Relaxed structures: TiVO4

In TiVO4, every Ti atom was replaced by Ru, Hf or W. Each began in the structure of TiVO4, and the atoms and the lattice relaxed within its symmetry.

RuVO4 (Cmmm), relaxed in PBE (VASP):
{"group": "Cmmm", "cell": {"a": 6.58, "b": 6.673, "c": 2.799}, "sites": [["O", "4g", 0.1979, 0.5, 0], ["O", "4j", 0, 0.214, 0.5], ["Ru", "2a", 0, 0, 0], ["V", "2c", 0, 0.5, 0.5]]}

HfVO4 (Cmmm), spin-polarized, relaxed in PBE (VASP):
{"group": "Cmmm", "cell": {"a": 6.574, "b": 6.658, "c": 3.121}, "sites": [["Hf", "2a", 0, 0, 0], ["O", "4h", 0.2071, 0, 0.5], ["O", "4i", 0, 0.315, 0], ["V", "2c", 0, 0.5, 0.5]]}

WVO4 (Cmmm), spin-polarized, relaxed in PBE (VASP):
{"group": "Cmmm", "cell": {"a": 6.644, "b": 6.852, "c": 2.862}, "sites": [["O", "4g", 0.2078, 0.5, 0], ["O", "4j", 0, 0.2092, 0.5], ["V", "2c", 0, 0.5, 0.5], ["W", "2a", 0, 0, 0]]}

HfVO4 (Cmmm), held on the lattice of TiVO4, spin-polarized, relaxed in PBE (VASP):
{"group": "Cmmm", "cell": {"a": 6.518, "b": 6.578, "c": 2.906}, "sites": [["Hf", "2a", 0, 0, 0], ["O", "4h", 0.2114, 0, 0.5], ["O", "4i", 0, 0.3114, 0], ["V", "2c", 0, 0.5, 0.5]]}
